Computed properties of Au4PdSn3 (Pmm2)

This crystal was derived from Au4AgSn3 (Pmm2; itself made from AuSn by substitution) by replacing Ag by Pd.

How was it computed?
The DFT code relaxed the cell in r2SCAN, with the DFT code's soft PAW datasets, plane waves to 500 eV, Gaussian smearing of 0.1 eV. A copy was also relaxed with PBEsol and the machine-learned potential PET-MAD-S 1.6.

Computing times, on virtual CPUs of a shared AMD EPYC server
Method | k-points | One run
r2SCAN | 8×6×5 | 2.6 min on 1 CPU
PBEsol | 8×6×5 | 95 s on 1 CPU
r2SCAN+SOC | 8×6×5 | 2.9 min on 2 CPUs
HSE06 | 7×5×4 | 1.8 min on 4 CPUs
PET-MAD-S 1.6 | n/a | under 1 s on 1 CPU
One run is the wall time to compute the 8-atom cell from scratch, at fixed geometry with those k-points, plus any analysis of its bands, orbitals and charges, which differs between methods.

A machine-learned potential finds that this structure, once disturbed, distorts and gains at least 23 meV per atom. The density of states is a broadened average over interpolated bands, and can be 20% or more from the value at the Fermi level itself.

Where are the atoms?
The crystal is orthorhombic (Pmm2). Its primitive cell in POSCAR format:
Au4PdSn3
1.0
0 0 -4.3396
0 5.7084 0
6.997 0 0
Pd Sn Au
1 3 4
Direct
0 0 0.6514
0 0.5 0.3575
0.5 0 0.1535
0.5 0.5 0.8392
0 0.2505 0.9949
0 0.7495 0.9949
0.5 0.2438 0.5043
0.5 0.7562 0.5043

What does the calculation predict?
Formation energy (eV/atom): r2SCAN gives −0.071, PBEsol gives −0.108, PET-MAD-S 1.6 gives −0.034
Volume per atom (Å³): r2SCAN gives 21.67, PBEsol gives 21.16, PET-MAD-S 1.6 gives 21.78
Bulk modulus (GPa): PET-MAD-S 1.6 gives 87
Density of states at E_F (states/eV per atom): r2SCAN gives 0.39, PBEsol gives 0.42
Highest phonon at Γ (cm⁻¹): r2SCAN gives 171, PBEsol gives 177, PET-MAD-S 1.6 gives 176

It has no band gap in r2SCAN. It has none in HSE06 either.

What is known of its stability?
At 0 K, r2SCAN finds no imaginary vibration at the zone centre, though PBEsol finds almost no stiffness against one strain.